Monoclinic Sb3GaPAs3 from first principles

Sb3GaPAs3 was modelled from In3GaPAs3 (Cm; itself made from InAs by substitution) by replacing In by Sb.

Structure relaxed by PBEsol in the program VASP. Relaxed separately: the machine-learned potential PET-OMAD-S.

Computing times, on virtual CPUs of a shared Intel Xeon server
Method | k-points | One run
PBEsol (VASP) | 10×10×6 | 3.5 min on 4 CPUs
r2SCAN (VASP) | 10×10×6 | 6.5 min on 8 CPUs
HSE06 (VASP) | 6×6×3 | 70 min on 16 CPUs
PET-OMAD-S | n/a | under 1 s on 1 CPU
One run is the wall time to compute the 8-atom cell from scratch, at fixed geometry with those k-points, plus any analysis of its bands, orbitals and charges, which differs between methods.

The cell's proportions changed by 57% as it relaxed. A machine-learned potential finds that this structure, once disturbed, distorts and gains at least 23 meV per atom. The formation energy's elemental references include orthorhombic P.

The crystal is monoclinic (Cm). Its primitive cell in extended XYZ format, in Å:
8
Lattice="-8.2408 -0.4376 1.4949 -7.111 -4.1875 1.4949 -0.0739 -0.0223 6.5798" pbc="T T T"
P -7.495 -2.258 5.092
Ga -8.708 -2.623 3.04
As -0.07 -0.021 0.445
As -11.157 -3.361 3.809
As -3.738 -1.126 5.72
Sb -4.998 -1.506 3.403
Sb -1.144 -0.345 4.586
Sb -12.861 -3.875 8.296

Ga has 3 As at 2.46 to 2.67 and 1 P at 2.41 Å.

Property | PBEsol | PET-OMAD-S
Formation energy (eV/atom) | 0.101 | 0.086
Volume per atom (Å³) | 25.77 | 25.98

It has no band gap in PBEsol.

At 0 K, PET-OMAD-S finds a vibration that is very soft or unstable. In PBEsol it is unstable against its elements.